Trigonal Hg3Be5S7Se from first principles

Hg3Be5S7Se was modelled from Hg3Zn5S7Se (P3m1; itself made from ZnS by substitution) by replacing Zn by Be.

Structure relaxed by HSE06 in the program VASP. Relaxed separately: r2SCAN (VASP) and the machine-learned potential PET-MAD-S 1.6.

Computing times, on virtual CPUs of a shared AMD EPYC server
Method | k-points | One run
HSE06 (VASP) | 4×4×1 | not given
r2SCAN (VASP) | 8×8×1 | not given
GLLB-SC (GPAW) | 8×8×1 | 2.9 min on 2 CPUs
B1WC (VASP) | 4×4×1 | not given
PET-MAD-S 1.6 | n/a | under 1 s on 1 CPU
One run is the wall time to compute the 16-atom cell from scratch, at fixed geometry with those k-points, plus any analysis of its bands, orbitals and charges, which differs between methods. Semilocal runs correct the energies, forces and stresses of HSE06 (VASP) for a coarse k-mesh, and a single run's time leaves them out.

Spin-orbit coupling is left out of the properties listed below, though the crystal holds Hg. The formation energy's elemental references include the S8 molecule. The HSE06 k-mesh is coarse, which can put its gap about 0.05 eV off.

Property | Method and value
Band gap (eV) | HSE06 gives 1.33, r2SCAN gives 0.64
Formation energy (eV/atom) | HSE06 gives −0.641, r2SCAN gives −0.671, PET-MAD-S 1.6 gives −0.702
Volume per atom (Å³) | HSE06 gives 18.53, r2SCAN gives 18.65, PET-MAD-S 1.6 gives 18.62
Harmonic-mean electron mass (m_e) | HSE06 gives 0.325, r2SCAN gives 0.267

In HSE06 the gap is direct; the valence edge is mainly S p; the conduction edge is mainly Hg s, S s and S p.

At 0 K, PET-MAD-S 1.6 finds a vibration that is very soft or unstable.

data_Hg3Be5S7Se
_symmetry_space_group_name_H-M 'P3m1'
_symmetry_Int_Tables_number 156
_cell_length_a 3.685
_cell_length_b 3.685
_cell_length_c 25.214
_cell_angle_alpha 90
_cell_angle_beta 90
_cell_angle_gamma 120
loop_
_atom_site_label
_atom_site_fract_x
_atom_site_fract_y
_atom_site_fract_z
S1 0.6667 0.3333 0.4393
S2 0 0 0.3316
S3 0 0 0.1062
S4 0.6667 0.3333 0.9555
S5 0.3333 0.6667 0.7402
S6 0 0 0.8479
S7 0 0 0.589
Be1 0.6667 0.3333 0.3577
Be2 0.3333 0.6667 0.1315
Be3 0 0 0.2498
Be4 0.6667 0.3333 0.8739
Be5 0 0 0.7657
Se1 0.3333 0.6667 0.2192
Hg1 0 0 0.0082
Hg2 0.3333 0.6667 0.6423
Hg3 0 0 0.4919